Relaxed structures: WMo3SeTe7

In WMo3SeTe7, every Mo atom was replaced by V, Zr or Ta. Each began in the structure of WMo3SeTe7, and the atoms and the lattice relaxed within its symmetry.

WMo3SeTe7 (Pm), relaxed in r2SCAN+rVV10 (VASP):
{"group": "Pm", "cell": {"a": 6.25, "b": 3.471, "c": 14.165, "beta": 91.6}, "sites": [["Mo", "1a", 0.6669, 0, 0.4966], ["Mo", "1b", 0.3081, 0.5, 0.5112], ["Mo", "1b", 0.8282, 0.5, 0.987], ["Se", "1b", 0.4268, 0.5, 0.9053], ["Te", "1a", 0.0532, 0, 0.3994], ["Te", "1a", 0.4186, 0, 0.6506], ["Te", "1a", 0.594, 0, 0.1011], ["Te", "1a", 0.923, 0, 0.8477], ["Te", "1b", 0.1026, 0.5, 0.1381], ["Te", "1b", 0.5576, 0.5, 0.3578], ["Te", "1b", 0.9215, 0.5, 0.6061], ["W", "1a", 0.1995, 0, 0.999]]}

WMo3SeTe7 (Pm), relaxed in optB88-vdW (CP2K):
{"group": "Pm", "cell": {"a": 6.319, "b": 3.557, "c": 14.315, "beta": 90.77}, "sites": [["Mo", "1a", 0.6713, 0, 0.4958], ["Mo", "1b", 0.315, 0.5, 0.5111], ["Mo", "1b", 0.8244, 0.5, 0.9873], ["Se", "1b", 0.4205, 0.5, 0.9054], ["Te", "1a", 0.0655, 0, 0.3985], ["Te", "1a", 0.4173, 0, 0.6515], ["Te", "1a", 0.5873, 0, 0.1012], ["Te", "1a", 0.9204, 0, 0.8477], ["Te", "1b", 0.095, 0.5, 0.1395], ["Te", "1b", 0.5696, 0.5, 0.3559], ["Te", "1b", 0.9207, 0.5, 0.6064], ["W", "1a", 0.1929, 0, 0.9998]]}

WV3SeTe7 (Pm), relaxed in rev-vdW-DF2 (VASP):
{"group": "Pm", "cell": {"a": 6.329, "b": 3.435, "c": 13.184, "beta": 90.1}, "sites": [["Se", "1b", 0.4296, 0.5, 0.904], ["Te", "1a", 0.0685, 0, 0.4007], ["Te", "1a", 0.423, 0, 0.6545], ["Te", "1a", 0.5813, 0, 0.1039], ["Te", "1a", 0.9167, 0, 0.8416], ["Te", "1b", 0.0797, 0.5, 0.1495], ["Te", "1b", 0.5724, 0.5, 0.3507], ["Te", "1b", 0.926, 0.5, 0.6024], ["V", "1a", 0.678, 0, 0.4958], ["V", "1b", 0.3158, 0.5, 0.5083], ["V", "1b", 0.8187, 0.5, 0.989], ["W", "1a", 0.1904, 0, 0.9995]]}

WV3SeTe7 (Pm), relaxed in optB88-vdW (CP2K):
{"group": "Pm", "cell": {"a": 6.442, "b": 3.543, "c": 13.461, "beta": 90.02}, "sites": [["Se", "1b", 0.4212, 0.5, 0.0961], ["Te", "1a", 0.0744, 0, 0.6003], ["Te", "1a", 0.4191, 0, 0.3515], ["Te", "1a", 0.5834, 0, 0.8972], ["Te", "1a", 0.9123, 0, 0.1533], ["Te", "1b", 0.0829, 0.5, 0.8553], ["Te", "1b", 0.5786, 0.5, 0.6432], ["Te", "1b", 0.9228, 0.5, 0.3956], ["V", "1a", 0.6861, 0, 0.5034], ["V", "1b", 0.3103, 0.5, 0.4924], ["V", "1b", 0.8164, 0.5, 0.0103], ["W", "1a", 0.1924, 0, 0.0015]]}

WZr3SeTe7 (Pm), unstable to distortion according to a learned potential, relaxed in rev-vdW-DF2 (VASP):
{"group": "Pm", "cell": {"a": 6.576, "b": 3.777, "c": 13.907, "beta": 99.4}, "sites": [["Se", "1b", 0.3583, 0.5, 0.8829], ["Te", "1a", 0.0377, 0, 0.3641], ["Te", "1a", 0.4671, 0, 0.6395], ["Te", "1a", 0.6202, 0, 0.1322], ["Te", "1a", 0.8846, 0, 0.8649], ["Te", "1b", 0.1321, 0.5, 0.1217], ["Te", "1b", 0.5373, 0.5, 0.3646], ["Te", "1b", 0.9681, 0.5, 0.6384], ["W", "1a", 0.2603, 0, 0.9957], ["Zr", "1a", 0.7523, 0, 0.5017], ["Zr", "1b", 0.2528, 0.5, 0.5015], ["Zr", "1b", 0.7291, 0.5, 0.9928]]}

WZr3SeTe7 (Pm), unstable to distortion according to a learned potential, relaxed in optB88-vdW (CP2K):
{"group": "Pm", "cell": {"a": 6.735, "b": 3.863, "c": 14.149, "beta": 99.41}, "sites": [["Se", "1b", 0.3589, 0.5, 0.8862], ["Te", "1a", 0.0391, 0, 0.3684], ["Te", "1a", 0.4651, 0, 0.6357], ["Te", "1a", 0.6207, 0, 0.1285], ["Te", "1a", 0.8854, 0, 0.8685], ["Te", "1b", 0.1308, 0.5, 0.1177], ["Te", "1b", 0.5389, 0.5, 0.3687], ["Te", "1b", 0.9665, 0.5, 0.6346], ["W", "1a", 0.2624, 0, 0.9959], ["Zr", "1a", 0.7521, 0, 0.502], ["Zr", "1b", 0.2527, 0.5, 0.5018], ["Zr", "1b", 0.7275, 0.5, 0.9918]]}

WTa3SeTe7 (Pm), relaxed in rev-vdW-DF2 (VASP):
{"group": "Pm", "cell": {"a": 6.512, "b": 3.489, "c": 13.547, "beta": 90.73}, "sites": [["Se", "1b", 0.4148, 0.5, 0.0935], ["Ta", "1a", 0.6906, 0, 0.5043], ["Ta", "1b", 0.3235, 0.5, 0.4928], ["Ta", "1b", 0.8078, 0.5, 0.0103], ["Te", "1a", 0.0809, 0, 0.6072], ["Te", "1a", 0.4299, 0, 0.3387], ["Te", "1a", 0.5574, 0, 0.8937], ["Te", "1a", 0.9232, 0, 0.16], ["Te", "1b", 0.0726, 0.5, 0.8519], ["Te", "1b", 0.5852, 0.5, 0.6568], ["Te", "1b", 0.9337, 0.5, 0.3909], ["W", "1a", 0.1803, 0, 0.9999]]}

WTa3SeTe7 (Pm), relaxed in optB88-vdW (CP2K):
{"group": "Pm", "cell": {"a": 6.57, "b": 3.599, "c": 13.797, "beta": 90.38}, "sites": [["Se", "1b", 0.4097, 0.5, 0.0931], ["Ta", "1a", 0.6934, 0, 0.5036], ["Ta", "1b", 0.3194, 0.5, 0.4934], ["Ta", "1b", 0.8075, 0.5, 0.0099], ["Te", "1a", 0.0833, 0, 0.6065], ["Te", "1a", 0.4241, 0, 0.3445], ["Te", "1a", 0.5654, 0, 0.8948], ["Te", "1a", 0.9154, 0, 0.1557], ["Te", "1b", 0.079, 0.5, 0.8558], ["Te", "1b", 0.5895, 0.5, 0.6513], ["Te", "1b", 0.9303, 0.5, 0.3911], ["W", "1a", 0.183, 0, 0.0004]]}

WV3SeTe7 (Pm), held on the lattice of WMo3SeTe7, relaxed in r2SCAN+rVV10 (VASP):
{"group": "Pm", "cell": {"a": 6.25, "b": 3.471, "c": 14.161, "beta": 91.59}, "sites": [["Se", "1b", 0.4283, 0.5, 0.9083], ["Te", "1a", 0.0591, 0, 0.4103], ["Te", "1a", 0.4223, 0, 0.6463], ["Te", "1a", 0.5948, 0, 0.0963], ["Te", "1a", 0.9149, 0, 0.8484], ["Te", "1b", 0.0942, 0.5, 0.1348], ["Te", "1b", 0.5615, 0.5, 0.3641], ["Te", "1b", 0.9237, 0.5, 0.5997], ["V", "1a", 0.6729, 0, 0.4994], ["V", "1b", 0.3096, 0.5, 0.5108], ["V", "1b", 0.8221, 0.5, 0.9856], ["W", "1a", 0.1965, 0, 0.9961]]}

WV3SeTe7 (Pm), held on the lattice of WMo3SeTe7, relaxed in rev-vdW-DF2 (VASP):
{"group": "Pm", "cell": {"a": 6.257, "b": 3.471, "c": 13.872, "beta": 91.69}, "sites": [["Se", "1b", 0.4292, 0.5, 0.9076], ["Te", "1a", 0.0586, 0, 0.4061], ["Te", "1a", 0.4234, 0, 0.6488], ["Te", "1a", 0.5949, 0, 0.0997], ["Te", "1a", 0.914, 0, 0.846], ["Te", "1b", 0.0938, 0.5, 0.1412], ["Te", "1b", 0.5608, 0.5, 0.3583], ["Te", "1b", 0.9245, 0.5, 0.6003], ["V", "1a", 0.6719, 0, 0.4972], ["V", "1b", 0.3108, 0.5, 0.5093], ["V", "1b", 0.8227, 0.5, 0.987], ["W", "1a", 0.1953, 0, 0.9984]]}

WV3SeTe7 (Pm), held on the lattice of WMo3SeTe7, relaxed in optB88-vdW (CP2K):
{"group": "Pm", "cell": {"a": 6.318, "b": 3.557, "c": 14.317, "beta": 91.01}, "sites": [["Se", "1b", 0.4196, 0.5, 0.9088], ["Te", "1a", 0.0753, 0, 0.3829], ["Te", "1a", 0.4208, 0, 0.6265], ["Te", "1a", 0.5906, 0, 0.1016], ["Te", "1a", 0.9043, 0, 0.8552], ["Te", "1b", 0.0915, 0.5, 0.1354], ["Te", "1b", 0.5746, 0.5, 0.3778], ["Te", "1b", 0.9198, 0.5, 0.6202], ["V", "1a", 0.7408, 0, 0.5013], ["V", "1b", 0.2543, 0.5, 0.5027], ["V", "1b", 0.8139, 0.5, 0.9897], ["W", "1a", 0.1944, 0, 0.9979]]}
